Relaxed structures from a DFT study of interstitial Ni in HfO2 (P21/c)

They can include metastable forms and reference structures, such as a clean host or a free molecule. Learned potentials proposed many of the starting structures, and made any amorphous part.

A periodic cell (Hf24NiO48, charge +2), relaxed in r2SCAN:
73
Lattice="5.9776 -5.1817 -5.2301 5.9776 5.1817 -5.2301 3.3847 0 10.4407" pbc="T T T"
O 8.446 0.89 -7.016
Hf 10.127 -0.218 -6.719
Hf 7.236 -2.758 -6.324
Hf 7.243 2.364 -6.323
O 8.992 -1.757 -6.036
O 10.829 1.264 -5.328
O 6.231 -1.274 -5.144
O 11.328 -1.252 -5.121
O 6.162 3.912 -5.096
O 8.063 -3.569 -4.448
O 8.068 1.747 -4.441
Hf 9.814 -2.372 -4.152
Hf 9.821 2.751 -4.148
Hf 6.93 0.212 -3.754
Hf 12.001 0.202 -3.702
Hf 6.639 -4.99 -3.598
O 8.612 -0.899 -3.459
O 5.341 1.333 -2.768
O 5.207 -3.811 -2.677
O 10.417 1.319 -2.736
O 5.874 -1.371 -2.561
O 10.911 -1.352 -2.512
O 5.739 3.845 -2.476
O 7.575 -4.343 -1.826
O 7.612 0.841 -1.833
O 12.719 0.857 -1.808
O 2.533 0.802 -1.676
Hf 4.442 -0.195 -1.642
Hf 9.339 -0.231 -1.535
Hf 14.418 -0.226 -1.536
Hf 6.46 -2.816 -1.072
Hf 6.486 2.382 -1.1
O 8.193 3.461 -0.877
O 8.178 -1.749 -0.826
O 3.02 -1.624 -0.802
O 4.926 1.26 -0.149
O 9.972 1.251 -0.136
Ni 2.547 -0.007 -0.01
O 5.381 -1.265 0.066
O 10.471 -1.259 0.102
O 7.182 -3.464 0.807
O 7.192 1.742 0.79
O 12.262 1.747 0.797
Hf 8.904 -2.378 1.074
Hf 8.909 2.805 1.063
Hf 6.025 0.219 1.503
Hf 11.104 0.224 1.502
O 2.57 -0.81 1.66
O 7.723 -0.866 1.777
O 12.835 -0.841 1.797
O 7.744 4.316 1.791
O 9.592 -3.848 2.514
O 4.421 1.326 2.471
O 9.531 1.346 2.48
O 4.872 -1.341 2.687
O 10.027 -1.325 2.703
O 10.045 3.849 2.724
O 6.721 0.856 3.408
Hf 3.362 -0.173 3.681
Hf 8.442 -0.209 3.67
Hf 5.561 -2.81 4.124
Hf 5.559 2.371 4.135
O 7.287 -1.73 4.388
O 7.276 3.431 4.406
O 9.08 -3.926 5.138
O 3.987 1.238 5.1
O 9.115 1.243 5.089
O 4.503 -1.245 5.326
O 6.27 1.721 6.077
Hf 8.004 -2.372 6.272
Hf 7.98 2.793 6.297
Hf 5.127 0.167 6.745
O 6.897 -0.837 7.02

A periodic cell (Hf24NiO48, charge +4), relaxed in r2SCAN:
73
Lattice="5.9776 -5.1817 -5.2301 5.9776 5.1817 -5.2301 3.3847 0 10.4407" pbc="T T T"
O 8.543 0.976 -7.172
Hf 10.25 -0.159 -7.023
Hf 7.335 2.387 -6.398
Hf 7.292 -2.76 -6.29
O 8.96 -1.338 -5.842
O 10.686 1.307 -5.486
O 6.227 -1.254 -5.082
O 6.262 3.917 -5.095
O 11.109 -1.042 -4.946
O 8.118 -3.476 -4.452
Ni 9.561 0.122 -4.532
O 8.241 1.427 -4.507
Hf 9.851 -2.575 -4.056
Hf 6.743 0.17 -3.668
Hf 12.206 0.197 -3.62
O 8.587 -0.936 -3.404
O 10.274 1.078 -3.065
O 5.382 -3.845 -2.775
O 5.312 1.313 -2.734
O 5.804 -1.327 -2.48
O 5.814 3.815 -2.486
O 10.879 -1.429 -2.44
O 7.673 0.873 -1.871
O 7.669 -4.288 -1.832
O 12.695 0.887 -1.794
O 2.57 1.021 -1.817
Hf 9.389 -0.27 -1.452
Hf 4.194 -0.183 -1.513
Hf 14.51 -0.228 -1.471
Hf 6.501 -2.801 -1.112
Hf 6.539 2.307 -1.134
O 8.161 -1.714 -0.821
O 2.981 -1.628 -0.718
O 8.116 3.517 -0.741
O 10.036 1.276 -0.208
O 4.904 1.345 -0.128
O 10.464 -1.273 0.137
O 5.366 -1.222 0.107
O 7.163 -3.46 0.766
O 7.22 1.7 0.765
O 12.354 1.709 0.8
Hf 8.947 -2.402 1.102
Hf 3.84 -2.248 1.066
Hf 8.945 2.797 1.076
Hf 0.955 0.213 1.509
Hf 6.118 0.19 1.532
Hf 11.115 0.224 1.478
O 7.761 -0.923 1.833
O 12.807 -0.936 1.758
O 2.589 -0.944 1.871
O 7.791 4.259 1.877
O 9.559 -3.845 2.517
O 4.495 1.2 2.514
O 9.564 1.328 2.452
O 4.926 -1.474 2.729
O 10.082 -1.318 2.737
O 10.073 3.859 2.735
O 6.82 0.874 3.387
Hf 3.375 -0.238 3.737
Hf 8.526 -0.196 3.691
Hf 5.689 -2.72 4.241
Hf 5.63 2.331 4.161
O 7.319 3.468 4.431
O 7.336 -1.658 4.475
O 9.171 -3.901 5.097
O 4.023 1.251 5.128
O 9.226 1.284 5.113
O 4.518 -1.255 5.357
O 6.383 1.663 5.999
Hf 8.052 -2.358 6.338
Hf 8.063 2.779 6.274
Hf 5.164 0.24 6.767
O 6.854 -0.89 7.1

A periodic cell (Hf24NiO48, charge +4, atomic moments summing to 1.8 μB), relaxed in r2SCAN:
73
Lattice="5.9776 -5.1817 -5.2301 5.9776 5.1817 -5.2301 3.3847 0 10.4407" pbc="T T T"
O 8.463 0.896 -7.016
Hf 10.13 -0.223 -6.711
Hf 7.228 -2.703 -6.323
Hf 7.259 2.361 -6.331
O 8.999 -1.764 -6.029
O 10.856 1.253 -5.319
O 6.23 -1.254 -5.149
O 11.337 -1.271 -5.116
O 6.197 3.948 -5.098
O 8.057 -3.585 -4.437
O 8.088 1.763 -4.439
Hf 9.827 -2.362 -4.137
Hf 9.858 2.702 -4.145
Hf 6.957 0.222 -3.756
Hf 12.004 0.18 -3.7
Hf 6.59 -4.961 -3.569
O 8.623 -0.896 -3.452
O 5.356 1.33 -2.765
O 5.199 -3.803 -2.665
O 10.442 1.304 -2.724
O 5.909 -1.381 -2.573
O 10.927 -1.35 -2.508
O 5.752 3.85 -2.473
O 7.585 -4.351 -1.826
O 7.619 0.842 -1.818
O 12.759 0.881 -1.817
Hf 4.518 -0.223 -1.669
O 2.542 0.795 -1.603
Hf 9.349 -0.227 -1.526
Hf 14.457 -0.213 -1.535
Hf 6.48 -2.818 -1.066
Hf 6.486 2.389 -1.095
O 8.196 3.461 -0.877
O 8.189 -1.749 -0.807
O 3.052 -1.598 -0.802
O 4.912 1.232 -0.14
O 9.985 1.257 -0.132
Ni 2.565 -0.001 -0.005
O 5.399 -1.281 0.062
O 10.487 -1.258 0.105
O 7.218 -3.486 0.818
O 7.203 1.73 0.801
O 12.282 1.747 0.78
Hf 8.935 -2.375 1.082
Hf 8.932 2.794 1.061
Hf 6.014 0.211 1.508
Hf 11.122 0.226 1.499
O 2.589 -0.796 1.595
O 7.712 -0.882 1.79
O 12.851 -0.844 1.792
O 7.756 4.305 1.798
O 9.646 -3.848 2.524
O 4.42 1.323 2.482
O 9.545 1.349 2.481
O 4.847 -1.334 2.679
O 10.029 -1.305 2.697
O 10.073 3.858 2.721
O 6.737 0.876 3.405
Hf 3.376 -0.161 3.713
Hf 8.467 -0.181 3.673
Hf 5.559 -2.808 4.121
Hf 5.561 2.387 4.142
O 7.275 -1.696 4.385
O 7.29 3.451 4.402
O 9.094 -3.902 5.141
O 4.002 1.24 5.113
O 9.134 1.27 5.089
O 4.513 -1.241 5.32
O 6.297 1.719 6.079
Hf 8.013 -2.365 6.269
Hf 8.007 2.791 6.298
Hf 5.139 0.159 6.72
O 6.908 -0.833 7.028

A periodic cell (Hf24NiO48), relaxed in r2SCAN:
73
Lattice="5.9776 -5.1817 -5.2301 5.9776 5.1817 -5.2301 3.3847 0 10.4407" pbc="T T T"
O 8.445 0.814 -7.04
Hf 10.184 -0.218 -6.766
Hf 7.294 -2.796 -6.339
Hf 7.303 2.356 -6.333
O 9.034 -1.743 -6.044
O 10.863 1.236 -5.366
O 11.343 -1.253 -5.124
O 6.224 -1.247 -5.148
O 6.213 3.918 -5.128
O 7.962 -3.352 -4.362
O 8.049 1.728 -4.45
Hf 9.771 -2.277 -4.121
Hf 6.865 0.237 -3.725
Hf 11.999 0.23 -3.72
O 8.603 -0.8 -3.445
O 10.432 1.361 -2.757
O 5.267 -3.85 -2.738
O 5.295 1.332 -2.733
O 5.811 -1.354 -2.56
O 10.91 -1.295 -2.507
O 5.772 3.839 -2.502
O 7.616 -4.354 -1.836
O 2.491 0.86 -1.819
O 7.602 0.871 -1.819
O 12.735 0.87 -1.829
Hf 4.218 -0.261 -1.576
Hf 14.448 -0.224 -1.556
Hf 9.331 -0.193 -1.542
Hf 6.46 -2.812 -1.128
Hf 6.431 2.364 -1.085
O 3.101 -1.85 -0.924
O 8.202 -1.752 -0.865
O 8.145 3.446 -0.828
O 4.815 1.226 -0.105
O 9.977 1.255 -0.137
O 5.489 -1.326 0.042
O 10.477 -1.257 0.095
O 7.205 -3.477 0.769
Ni 3.357 0.355 0.803
O 7.155 1.716 0.789
O 12.289 1.724 0.787
Hf 3.833 -2.367 1.009
Hf 8.902 -2.381 1.056
Hf 8.883 2.792 1.071
Hf 0.815 0.203 1.534
Hf 5.985 0.18 1.522
Hf 11.123 0.207 1.498
O 2.524 -0.971 1.809
O 7.726 -0.886 1.78
O 12.845 -0.867 1.768
O 7.728 4.306 1.785
O 9.544 -3.85 2.475
O 9.542 1.327 2.471
O 4.452 1.403 2.533
O 4.92 -1.326 2.731
O 10.042 -1.346 2.697
O 10.039 3.838 2.705
O 6.745 0.857 3.406
Hf 3.356 -0.231 3.714
Hf 8.463 -0.22 3.668
Hf 5.575 -2.812 4.121
Hf 5.579 2.382 4.131
O 7.295 -1.734 4.387
O 7.3 3.45 4.39
O 9.11 -3.931 5.079
O 4.004 1.236 5.107
O 9.104 1.251 5.09
O 4.474 -1.269 5.329
O 6.306 1.726 6.019
Hf 8.04 -2.373 6.272
Hf 8.029 2.795 6.287
Hf 5.132 0.21 6.734
O 6.858 -0.867 6.978

A periodic cell (Hf24NiO48, charge +1, atomic moments summing to 1 μB), relaxed in r2SCAN:
73
Lattice="5.9776 -5.1817 -5.2301 5.9776 5.1817 -5.2301 3.3847 0 10.4407" pbc="T T T"
O 8.441 0.857 -7.02
Hf 10.143 -0.222 -6.723
Hf 7.258 -2.786 -6.316
Hf 7.276 2.369 -6.327
O 9 -1.753 -6.034
O 10.834 1.255 -5.328
O 6.226 -1.263 -5.145
O 11.326 -1.253 -5.115
O 6.163 3.911 -5.095
O 8.016 -3.476 -4.394
O 8.058 1.745 -4.44
Hf 9.801 2.779 -4.157
Hf 9.782 -2.377 -4.147
Hf 6.915 0.215 -3.75
Hf 11.991 0.205 -3.704
Hf 6.691 -4.987 -3.6
O 8.617 -0.866 -3.454
O 5.336 1.332 -2.769
O 5.219 -3.821 -2.685
O 10.414 1.331 -2.738
O 5.862 -1.366 -2.557
O 10.903 -1.349 -2.51
O 5.745 3.844 -2.474
O 7.573 -4.342 -1.797
O 7.608 0.85 -1.826
O 2.544 0.86 -1.785
O 12.715 0.856 -1.808
Hf 4.39 -0.2 -1.642
Hf 9.333 -0.223 -1.536
Hf 14.425 -0.224 -1.536
Hf 6.446 -2.811 -1.074
Hf 6.473 2.383 -1.093
O 3.067 -1.715 -0.852
O 8.173 -1.745 -0.828
O 8.18 3.457 -0.837
O 4.92 1.264 -0.149
O 9.975 1.252 -0.134
Ni 2.547 -0.006 -0.01
O 5.387 -1.261 0.072
O 10.469 -1.259 0.101
O 7.175 -3.457 0.813
O 7.191 1.736 0.799
O 12.27 1.739 0.796
Hf 8.901 -2.381 1.074
Hf 8.907 2.808 1.071
Hf 6.019 0.217 1.503
Hf 11.11 0.216 1.504
O 2.559 -0.868 1.771
O 7.728 -0.863 1.776
O 12.836 -0.855 1.792
O 7.737 4.315 1.795
O 9.568 -3.851 2.506
O 4.42 1.323 2.474
O 9.541 1.342 2.478
O 4.898 -1.337 2.692
O 10.029 -1.338 2.705
O 10.046 3.852 2.723
O 6.729 0.859 3.404
Hf 3.354 -0.201 3.686
Hf 8.453 -0.212 3.671
Hf 5.565 -2.807 4.124
Hf 5.559 2.368 4.127
O 7.292 -1.732 4.384
O 7.275 3.439 4.398
O 9.078 -3.927 5.127
O 3.986 1.244 5.101
O 9.117 1.246 5.083
O 4.502 -1.251 5.327
O 6.285 1.72 6.035
Hf 8.019 -2.376 6.272
Hf 7.994 2.793 6.29
Hf 5.135 0.195 6.741
O 6.894 -0.844 6.993

A periodic cell (Hf24NiO48, charge +3, atomic moments summing to 1 μB), relaxed in r2SCAN:
73
Lattice="5.9776 -5.1817 -5.2301 5.9776 5.1817 -5.2301 3.3847 0 10.4407" pbc="T T T"
O 8.445 0.894 -7.012
Hf 10.113 -0.229 -6.712
O 8.982 -1.767 -6.028
O 10.837 1.253 -5.325
O 6.222 -1.26 -5.148
O 11.321 -1.266 -5.116
O 6.189 3.942 -5.096
O 8.047 -3.589 -4.443
O 8.077 1.76 -4.446
Hf 9.821 -2.367 -4.14
Hf 9.85 2.707 -4.15
Hf 6.946 0.223 -3.761
Hf 12.014 0.188 -3.701
Hf 6.584 -4.966 -3.574
O 8.613 -0.9 -3.462
O 5.342 1.326 -2.77
O 5.189 -3.809 -2.668
O 10.427 1.303 -2.735
O 5.892 -1.38 -2.575
O 10.914 -1.354 -2.51
O 5.74 3.849 -2.473
O 7.573 -4.351 -1.841
O 7.607 0.836 -1.835
O 12.735 0.868 -1.817
Hf 4.497 -0.222 -1.669
O 2.527 0.796 -1.613
Hf 9.337 -0.231 -1.53
Hf 14.425 -0.222 -1.538
Hf 6.476 -2.822 -1.063
Hf 6.482 2.379 -1.096
O 8.185 3.461 -0.888
O 8.183 -1.753 -0.822
O 3.034 -1.6 -0.801
O 4.892 1.233 -0.148
O 9.972 1.253 -0.138
Ni 2.551 -0.004 -0.007
O 5.388 -1.279 0.057
O 10.471 -1.26 0.106
O 7.196 -3.48 0.799
O 7.18 1.737 0.783
O 12.261 1.746 0.789
Hf 8.905 -2.373 1.077
Hf 8.903 2.795 1.058
Hf 6.018 0.216 1.505
Hf 11.106 0.225 1.498
O 2.577 -0.803 1.6
O 7.708 -0.875 1.785
O 12.837 -0.843 1.803
O 7.752 4.309 1.796
O 9.626 -3.845 2.518
O 4.408 1.321 2.475
O 9.53 1.348 2.477
O 4.839 -1.343 2.68
O 10.016 -1.31 2.702
O 10.058 3.854 2.723
O 6.713 0.866 3.401
Hf 3.367 -0.166 3.702
Hf 8.43 -0.195 3.668
Hf 5.56 -2.816 4.12
Hf 10.594 -2.714 4.117
Hf 5.563 2.38 4.14
Hf 10.622 2.36 4.107
O 7.27 -1.709 4.398
O 7.285 3.438 4.414
O 9.078 -3.91 5.141
O 3.992 1.236 5.105
O 9.122 1.259 5.084
O 4.497 -1.243 5.323
O 6.281 1.714 6.085
Hf 7.99 -2.366 6.26
Hf 7.984 2.796 6.294
Hf 5.121 0.159 6.726
O 6.893 -0.837 7.037

A periodic cell (Hf24NiO48, charge +3, atomic moments summing to 1 μB), relaxed in r2SCAN:
73
Lattice="5.9776 -5.1817 -5.2301 5.9776 5.1817 -5.2301 3.3847 0 10.4407" pbc="T T T"
O 8.5 0.926 -7.006
Hf 10.211 -0.173 -6.74
Hf 7.318 -2.74 -6.285
Hf 7.339 2.444 -6.284
O 9.03 -1.688 -6.035
O 10.915 1.299 -5.304
O 6.178 -1.208 -5.127
O 11.331 -1.237 -5.12
O 6.249 3.981 -5.09
O 8.025 -3.408 -4.402
O 8.059 1.776 -4.402
Hf 9.747 -2.352 -4.145
Hf 9.762 2.845 -4.134
Hf 11.921 0.171 -3.717
Hf 6.872 0.271 -3.69
O 8.586 -0.829 -3.428
O 5.313 -3.789 -2.702
O 5.291 1.381 -2.715
O 10.406 1.362 -2.681
O 5.78 -1.292 -2.489
O 10.922 -1.294 -2.531
O 5.808 3.893 -2.48
O 2.443 0.896 -1.814
O 7.601 0.899 -1.804
O 12.737 1.013 -1.807
O 7.603 -4.266 -1.724
Hf 9.317 -0.165 -1.57
Hf 4.217 -0.151 -1.528
Hf 14.514 -0.195 -1.494
Hf 6.422 -2.712 -1.087
Hf 6.435 2.407 -1.088
Hf 11.305 2.42 -0.929
O 3.08 -1.674 -0.802
O 8.194 -1.691 -0.8
O 8.166 3.477 -0.781
O 4.853 1.285 -0.108
O 10.591 -1.157 0.032
O 9.892 1.264 -0.043
O 5.384 -1.216 0.128
O 7.166 1.727 0.836
O 12.266 1.812 0.813
Hf 9.179 -2.307 0.899
O 7.235 -3.361 0.955
Hf 8.832 2.859 1.14
Hf 5.956 0.266 1.523
Hf 0.9 0.252 1.559
Hf 11.163 0.274 1.569
O 7.736 -0.974 1.845
O 2.644 -0.805 1.833
O 12.879 -0.789 1.799
O 7.694 4.379 1.841
O 9.418 -3.702 2.529
O 4.46 1.361 2.503
O 9.549 1.389 2.537
Ni 7.343 -2.603 2.637
O 4.966 -1.338 2.747
O 10.088 -1.258 2.682
O 10.039 3.923 2.733
O 6.797 0.869 3.411
Hf 3.317 -0.167 3.707
Hf 8.562 -0.085 3.723
Hf 5.665 2.41 4.092
O 7.287 -1.764 4.281
O 7.333 3.518 4.402
O 9.102 -3.879 5.132
O 4.059 1.3 5.098
O 9.138 1.323 5.132
O 4.456 -1.21 5.374
O 6.309 1.808 6.03
Hf 8.064 -2.38 6.33
Hf 8.051 2.864 6.334
Hf 5.199 0.248 6.757
O 6.89 -0.801 6.945

A periodic cell (Hf24NiO48, charge +1, atomic moments summing to 1 μB), relaxed in r2SCAN:
73
Lattice="5.9776 -5.1817 -5.2301 5.9776 5.1817 -5.2301 3.3847 0 10.4407" pbc="T T T"
O 8.512 0.853 -7.04
Hf 10.224 -0.223 -6.765
Hf 7.327 -2.798 -6.309
Hf 7.335 2.365 -6.334
O 9.053 -1.731 -6.04
O 10.855 1.248 -5.361
O 11.365 -1.264 -5.116
O 6.239 -1.247 -5.117
O 6.21 3.924 -5.144
O 8.049 -3.447 -4.412
O 8.042 1.729 -4.432
Hf 9.767 2.802 -4.165
Hf 9.765 -2.375 -4.143
Hf 6.877 0.216 -3.712
Hf 11.974 0.234 -3.733
O 8.599 -0.854 -3.437
O 10.429 1.341 -2.753
O 5.311 -3.847 -2.743
O 5.305 1.34 -2.741
O 5.806 -1.335 -2.507
O 10.885 -1.335 -2.494
O 5.815 3.838 -2.514
O 7.604 -4.339 -1.805
O 2.512 0.862 -1.793
O 7.606 0.858 -1.803
O 12.756 0.851 -1.843
Hf 4.237 -0.217 -1.533
Hf 9.316 -0.211 -1.549
Hf 14.495 -0.182 -1.546
Hf 6.448 -2.809 -1.108
Hf 6.453 2.385 -1.106
O 3.064 -1.733 -0.828
O 8.181 -1.746 -0.82
O 8.213 3.415 -0.85
O 10.034 1.249 -0.159
O 4.9 1.258 -0.102
O 5.364 -1.258 0.096
O 10.448 -1.266 0.13
O 7.155 -3.431 0.814
O 7.229 1.731 0.806
O 12.31 1.732 0.776
Hf 9.08 2.779 0.977
Hf 8.863 -2.37 1.112
Hf 0.901 0.213 1.517
Hf 5.976 0.189 1.514
Hf 11.175 0.201 1.51
O 7.781 4.343 1.727
O 2.626 -0.864 1.78
O 12.874 -0.883 1.774
O 7.72 -0.842 1.797
O 9.556 -3.847 2.508
O 4.412 1.325 2.523
O 9.626 1.314 2.452
Ni 7.162 2.682 2.538
O 4.948 -1.331 2.694
O 10.044 -1.338 2.721
O 10.079 3.846 2.686
O 6.758 0.917 3.409
Hf 3.351 -0.226 3.673
Hf 8.501 -0.214 3.681
Hf 5.633 -2.809 4.09
Hf 5.417 2.371 4.253
O 7.332 -1.721 4.382
O 7.249 3.468 4.374
O 9.136 -3.923 5.096
O 9.12 1.264 5.073
O 3.939 1.22 5.155
O 4.577 -1.241 5.287
O 6.301 1.73 6.036
Hf 8.053 -2.37 6.298
Hf 8.056 2.789 6.284
Hf 5.161 0.206 6.766
O 6.887 -0.86 7.013

A periodic cell (Hf48NiO96, charge +2), relaxed in r2SCAN:
145
Lattice="-4.249 10.3634 -5.2171 -4.249 -10.3634 -5.2171 -6.8419 0 10.4537" pbc="T T T"
Hf -7.837 0.203 -8.797
O -8.727 -1.324 -7.681
O -6.859 -4.306 -7.029
O -6.901 0.869 -7.032
Hf -10.315 -0.217 -6.688
Hf -8.032 -2.808 -6.294
Hf -8.048 2.4 -6.279
O -6.306 -1.713 -6.081
O -6.318 3.462 -6.019
O -4.491 1.258 -5.351
O -4.517 -9.1 -5.288
O -4.486 -3.932 -5.341
O -9.602 1.255 -5.315
O -4.493 6.431 -5.333
O -9.12 -1.256 -5.107
O -7.286 -3.449 -4.418
O -7.272 1.733 -4.417
O -7.311 6.893 -4.415
Hf -5.617 -7.533 -4.127
Hf -10.675 -2.401 -4.144
Hf -5.558 -2.377 -4.149
Hf -5.562 2.824 -4.126
Hf -5.624 7.972 -4.123
Hf -8.469 -4.961 -3.692
Hf -3.355 -4.966 -3.69
Hf -8.408 0.216 -3.734
Hf -3.352 0.214 -3.693
Hf -8.474 5.39 -3.681
Hf -3.35 5.402 -3.696
O -6.756 -6.035 -3.407
O -11.82 -0.867 -3.392
O -6.712 -0.86 -3.44
O -6.75 4.312 -3.407
O -5.014 -8.99 -2.674
O -10.035 -3.853 -2.712
O -4.924 -3.848 -2.73
O -9.996 1.324 -2.741
O -4.913 1.34 -2.728
O -4.918 6.527 -2.723
O -4.44 -6.512 -2.493
O -9.461 -1.374 -2.531
O -4.426 -1.339 -2.498
O -9.557 3.836 -2.482
O -4.43 3.858 -2.493
O -7.719 -4.329 -1.798
O -2.609 -4.319 -1.813
O -7.718 0.855 -1.807
O -2.608 0.879 -1.801
O -7.724 6.051 -1.798
O -12.798 0.808 -1.659
Hf -10.886 -0.203 -1.625
Hf -6.006 -5.404 -1.514
Hf -5.992 -0.219 -1.523
Hf -6 4.973 -1.524
Hf -8.858 -2.831 -1.078
Hf -3.8 -2.817 -1.093
Hf -8.85 2.391 -1.082
Hf -3.797 2.378 -1.082
Hf -8.912 7.539 -1.079
O -7.189 -6.915 -0.786
O -7.163 -1.729 -0.806
O -2.085 -1.732 -0.808
O -12.326 -1.617 -0.771
O -7.163 3.471 -0.79
O -2.074 3.468 -0.801
O -7.202 8.63 -0.789
O -10.476 -3.909 -0.103
O -5.363 -3.933 -0.113
O -10.409 1.265 -0.132
O -5.36 1.256 -0.111
O -10.474 6.436 -0.098
O -5.354 6.441 -0.111
Ni -12.783 -0.001 0.015
O -9.989 -6.433 0.136
O -4.871 -6.442 0.123
O -9.958 -1.265 0.084
O -4.866 -1.257 0.123
O -9.981 3.931 0.127
O -4.862 3.932 0.124
O -8.152 -3.469 0.813
O -13.255 -3.44 0.815
O -13.239 1.615 0.801
O -8.139 1.731 0.82
O -3.063 1.729 0.818
O -8.156 6.901 0.814
O -8.169 -8.65 0.876
Hf -6.442 -7.556 1.089
Hf -11.496 -2.434 1.101
Hf -6.428 -2.379 1.094
Hf -11.501 2.83 1.097
Hf -6.425 2.816 1.105
Hf -9.314 -4.972 1.54
Hf -9.304 0.221 1.522
Hf -4.234 0.218 1.535
Hf -9.323 5.41 1.539
O -12.767 -0.81 1.689
O -7.615 -6.058 1.824
O -7.617 -0.88 1.813
O -2.507 -0.855 1.818
O -12.741 4.265 1.818
O -7.616 4.318 1.825
O -10.891 -3.856 2.507
O -5.795 -3.859 2.505
O -10.906 1.332 2.485
O -5.799 1.338 2.51
O -10.907 6.514 2.514
O -10.425 -6.508 2.741
O -10.471 -1.338 2.707
O -5.313 -1.341 2.74
O -10.409 3.849 2.734
O -5.301 3.847 2.742
O -10.41 9.03 2.763
O -8.593 -4.318 3.434
O -8.601 0.861 3.42
O -8.576 6.097 3.43
O -3.514 0.858 3.453
Hf -12.002 -5.392 3.708
Hf -6.875 -5.402 3.708
Hf -11.981 -0.174 3.706
Hf -6.873 -0.215 3.705
Hf -11.992 4.953 3.71
Hf -6.87 4.966 3.702
Hf -9.821 -7.93 4.148
Hf -9.763 -2.803 4.149
Hf -9.752 2.379 4.147
Hf -4.667 2.377 4.161
Hf -9.816 7.533 4.151
O -8.061 -6.925 4.433
O -8.048 -1.72 4.428
O -8.042 3.462 4.428
O -6.223 1.245 5.133
O -10.845 -1.246 5.333
O -10.842 3.926 5.346
O -10.841 -6.456 5.351
O -5.734 -1.259 5.362
O -10.906 9.098 5.379
O -9.026 -3.463 6.038
O -9.019 1.719 6.037
Hf -7.315 -2.379 6.319
Hf -7.305 2.803 6.317
Hf -5.085 0.173 6.759
O -8.467 -0.863 7.047
O -8.475 4.317 7.032
O -6.596 1.338 7.759
Hf -7.763 -0.222 8.943

A periodic cell (Hf48NiO96), relaxed in r2SCAN:
145
Lattice="-4.249 10.3634 -5.2171 -4.249 -10.3634 -5.2171 -6.8419 0 10.4537" pbc="T T T"
Hf -7.69 0.214 -8.889
O -8.707 -1.334 -7.706
O -6.857 -4.309 -7.023
O -6.868 0.854 -7.02
Hf -10.274 -0.223 -6.726
Hf -8.04 -2.812 -6.3
Hf -8.034 2.37 -6.293
O -6.325 -1.718 -6.012
O -6.313 3.453 -6.028
O -4.497 -9.111 -5.34
O -4.499 -3.92 -5.338
O -9.604 1.247 -5.321
O -4.497 1.244 -5.316
O -4.496 6.436 -5.328
O -9.12 -1.261 -5.108
O -7.3 -3.465 -4.409
O -7.29 1.718 -4.409
O -7.298 6.9 -4.4
Hf -5.576 -7.551 -4.139
Hf -10.68 -2.388 -4.134
Hf -5.583 -2.378 -4.125
Hf -5.571 2.803 -4.127
Hf -5.585 7.982 -4.131
Hf -8.469 -4.98 -3.691
Hf -3.372 -4.952 -3.692
Hf -8.467 0.208 -3.691
Hf -3.356 0.214 -3.684
Hf -8.468 5.389 -3.687
Hf -3.343 5.405 -3.697
O -6.744 -6.059 -3.417
O -11.864 -0.877 -3.43
O -6.745 -0.866 -3.415
O -6.747 4.309 -3.414
O -4.954 -9.022 -2.708
O -10.035 -3.866 -2.726
O -4.932 -3.85 -2.722
O -10.033 1.321 -2.705
O -4.924 1.334 -2.715
O -4.921 6.514 -2.724
O -4.433 -6.521 -2.491
O -9.535 -1.361 -2.524
O -4.439 -1.339 -2.488
O -9.549 3.834 -2.479
O -4.437 3.844 -2.488
O -7.716 -4.345 -1.805
O -2.625 -4.31 -1.792
O -12.841 0.871 -1.795
O -7.728 0.856 -1.794
O -2.614 0.862 -1.797
O -7.729 6.038 -1.793
Hf -6.005 -5.414 -1.517
Hf -11.119 -0.265 -1.542
Hf -6.005 -0.224 -1.518
Hf -6.008 4.956 -1.523
Hf -8.881 -2.823 -1.095
Hf -3.795 -2.808 -1.076
Hf -8.899 2.36 -1.069
Hf -3.787 2.371 -1.081
Hf -8.904 7.55 -1.077
O -12.238 -1.845 -0.886
O -7.178 -6.919 -0.796
O -7.145 -1.756 -0.82
O -2.074 -1.729 -0.804
O -7.188 3.441 -0.81
O -2.068 3.462 -0.81
O -7.182 8.625 -0.807
O -10.45 -3.952 -0.112
O -5.348 -3.944 -0.109
O -10.515 1.235 -0.082
O -5.358 1.248 -0.109
O -10.472 6.435 -0.103
O -5.353 6.428 -0.119
O -9.98 -6.454 0.131
O -4.869 -6.453 0.126
O -9.852 -1.333 0.076
O -4.867 -1.261 0.127
O -9.975 3.928 0.132
O -4.881 3.914 0.119
O -8.158 -8.649 0.816
O -13.257 -3.473 0.801
O -8.132 -3.496 0.803
Ni -11.975 0.345 0.822
O -8.176 1.706 0.807
O -3.046 1.722 0.81
O -8.156 6.9 0.815
O -13.349 1.824 0.892
Hf -11.51 -2.367 1.045
Hf -6.44 -7.571 1.099
Hf -6.438 -2.388 1.089
Hf -6.451 2.79 1.09
Hf -11.547 2.909 1.135
Hf -9.324 -4.973 1.53
Hf -9.352 0.177 1.547
Hf -4.221 0.213 1.529
Hf -9.323 5.404 1.54
O -7.611 -6.067 1.82
O -7.617 -0.898 1.818
O -2.5 -0.866 1.804
O -7.614 4.301 1.805
O -12.727 4.366 1.829
O -12.827 -0.969 1.852
O -5.785 -3.859 2.503
O -10.882 -3.841 2.495
O -5.795 1.323 2.499
O -10.9 6.524 2.512
O -10.893 1.399 2.558
O -10.411 -6.522 2.741
O -5.301 -1.344 2.733
O -5.303 3.831 2.729
O -10.42 3.88 2.749
O -10.414 9.028 2.74
O -10.428 -1.331 2.763
O -8.586 -4.32 3.428
O -8.593 0.854 3.433
O -3.49 0.857 3.427
O -8.598 6.013 3.424
Hf -11.982 -5.394 3.704
Hf -6.868 -5.401 3.7
Hf -6.876 -0.226 3.702
Hf -11.992 4.982 3.729
Hf -6.866 4.953 3.7
Hf -11.985 -0.226 3.751
Hf -9.769 -7.98 4.138
Hf -9.765 -2.816 4.148
Hf -4.655 2.368 4.144
Hf -9.759 7.538 4.14
Hf -9.761 2.376 4.157
O -8.042 -6.903 4.439
O -8.05 -1.731 4.426
O -8.038 3.447 4.423
O -6.221 1.247 5.114
O -10.85 -6.428 5.346
O -5.738 -1.264 5.345
O -10.856 -1.259 5.36
O -10.849 3.925 5.357
O -10.857 9.102 5.351
O -9.032 -3.455 6.044
O -9.026 1.72 6.045
Hf -7.306 -2.377 6.317
Hf -7.303 2.8 6.317
Hf -5.087 0.213 6.751
O -8.478 -0.871 7.038
O -8.473 4.31 7.036
O -6.656 1.334 7.727
Hf -7.737 -0.227 8.928
